Relaxed structures: Y2TaNbO8

In Y2TaNbO8, every Y atom was replaced by Al, Sc, La or Lu. Each began in the structure of Y2TaNbO8, and the atoms and the lattice relaxed within its symmetry.

Sc2TaNbO8 (C2), relaxed in r2SCAN (VASP):
{"group": "C2", "cell": {"a": 6.812, "b": 10.589, "c": 4.95, "beta": 132.09}, "sites": [["Nb", "2b", 0, 0.6099, 0.5], ["O", "4c", 0.1767, 0.2862, 0.9223], ["O", "4c", 0.1769, 0.7127, 0.4187], ["O", "4c", 0.2437, 0.9669, 0.5161], ["O", "4c", 0.246, 0.5326, 0.9764], ["Sc", "2a", 0, 0.8685, 0], ["Sc", "2b", 0, 0.1305, 0.5], ["Ta", "2a", 0, 0.3943, 0]]}

La2TaNbO8 (C2), relaxed in PBEsol (VASP):
{"group": "C2", "cell": {"a": 7.194, "b": 11.381, "c": 5.13, "beta": 129.41}, "sites": [["La", "2a", 0, 0.868, 0], ["La", "2b", 0, 0.1326, 0.5], ["Nb", "2b", 0, 0.5978, 0.5], ["O", "4c", 0.1486, 0.7042, 0.4111], ["O", "4c", 0.1487, 0.2952, 0.911], ["O", "4c", 0.2276, 0.5305, 0.9474], ["O", "4c", 0.2357, 0.4686, 0.4521], ["Ta", "2a", 0, 0.4045, 0]]}

Lu2TaNbO8 (C2), relaxed in r2SCAN (VASP):
{"group": "C2", "cell": {"a": 6.971, "b": 10.842, "c": 5.047, "beta": 131.48}, "sites": [["Lu", "2a", 0, 0.8703, 0], ["Lu", "2b", 0, 0.1297, 0.5], ["Nb", "2b", 0, 0.6074, 0.5], ["O", "4c", 0.1618, 0.7113, 0.41], ["O", "4c", 0.162, 0.2879, 0.9121], ["O", "4c", 0.2438, 0.5313, 0.96], ["O", "4c", 0.2483, 0.968, 0.5347], ["Ta", "2a", 0, 0.3956, 0]]}

La2TaNbO8 (C2), held on the lattice of Y2TaNbO8, relaxed in r2SCAN (VASP):
{"group": "C2", "cell": {"a": 7.028, "b": 10.976, "c": 5.075, "beta": 131.07}, "sites": [["La", "2a", 0, 0.8691, 0], ["La", "2b", 0, 0.1314, 0.5], ["Nb", "2b", 0, 0.6025, 0.5], ["O", "4c", 0.159, 0.7122, 0.4282], ["O", "4c", 0.1599, 0.2871, 0.9299], ["O", "4c", 0.2292, 0.5283, 0.9516], ["O", "4c", 0.2357, 0.4711, 0.4558], ["Ta", "2a", 0, 0.3997, 0]]}

La2TaNbO8 (C2), held on the lattice of Y2TaNbO8, relaxed in PBEsol (VASP):
{"group": "C2", "cell": {"a": 6.959, "b": 10.9, "c": 5.047, "beta": 130.79}, "sites": [["La", "2a", 0, 0.8687, 0], ["La", "2b", 0, 0.1318, 0.5], ["Nb", "2b", 0, 0.6013, 0.5], ["O", "4c", 0.1599, 0.7133, 0.4293], ["O", "4c", 0.1609, 0.2858, 0.9308], ["O", "4c", 0.2293, 0.5277, 0.9552], ["O", "4c", 0.2357, 0.4718, 0.4596], ["Ta", "2a", 0, 0.4009, 0]]}
